Relaxed structures: CrCl3

One point defect at a time was put into CrCl3: Cl vacancy; Cr vacancy. The perfect cell has 32 atoms. Its lattice was held, and the atoms relaxed.

A neutral Cl vacancy in CrCl3 (R-3), 32-atom cell, spin-polarized, relaxed in rVV10:
31
Lattice="0 -6.909 -5.7247 -5.9834 3.4545 -5.7247 5.9834 3.4545 -5.7247" pbc="T T T"
Cl -1.126 -1.743 -12.896
Cl -0.849 1.715 -12.752
Cl 1.96 -0.04 -12.744
Cr -0.052 3.585 -11.559
Cr -2.99 -1.751 -11.461
Cr -0.051 -0.141 -11.545
Cr 3.002 -1.703 -11.418
Cl -2.094 -3.462 -10.095
Cl 3.893 -3.445 -10.091
Cl -4.917 -1.636 -10.085
Cl -1.921 -0.11 -10.105
Cl 4.064 -0.081 -10.07
Cl -1.926 3.542 -10.128
Cl 1.073 5.006 -10.052
Cl 1.078 -1.564 -10.047
Cl 4.852 1.755 -7.174
Cl -1.051 -5.074 -7.06
Cl 1.941 -3.563 -7.077
Cl -0.871 -1.733 -7.067
Cl 1.936 0.135 -7.102
Cl -1.056 1.625 -7.077
Cl -4.019 0.047 -7.034
Cl -3.932 3.41 -7.038
Cl 2.053 3.499 -7.031
Cr 0.018 -3.454 -5.71
Cr 0.016 0.002 -5.723
Cr -2.988 1.705 -5.701
Cr 2.996 1.753 -5.736
Cl 0.928 -1.72 -4.381
Cl -1.919 0.078 -4.36
Cl 1.06 1.631 -4.366

A neutral Cr vacancy in CrCl3 (R-3), 32-atom cell, spin-polarized, relaxed in rVV10:
{"group": "R3", "cell": {"a": 11.967, "c": 17.174}, "sites": [["Cl", "9b", 0.0013, 0.8253, 0.9237], ["Cl", "9b", 0.0016, 0.3263, 0.9224], ["Cl", "9b", 0.0018, 0.6754, 0.0777], ["Cl", "9b", 0.0025, 0.176, 0.076], ["Cl", "9b", 0.0103, 0.1668, 0.7454], ["Cl", "9b", 0.011, 0.8435, 0.5878], ["Cl", "9b", 0.1743, 0.4918, 0.0806], ["Cl", "9b", 0.1744, 0.1578, 0.2529], ["Cr", "3a", 0, 0, 0.6664], ["Cr", "9b", 0.1675, 0.3355, 0.6667], ["Cr", "9b", 0.1753, 0.8245, 0.0002]]}
